Relaxed structures: Cu2ScAlO4

In Cu2ScAlO4, every Cu atom was replaced by Li, Ag or In. Each began in the structure of Cu2ScAlO4, and the atoms and the lattice relaxed within its symmetry.

Cu2ScAlO4 (P-3m1), relaxed in PBE:
{"group": "P-3m1", "cell": {"a": 3.063, "c": 11.467}, "sites": [["Al", "1a", 0, 0, 0], ["Cu", "2d", "1/3", "2/3", 0.2434], ["O", "2d", "1/3", "2/3", 0.0803], ["O", "2d", "1/3", "2/3", 0.4045], ["Sc", "1b", 0, 0, 0.5]]}
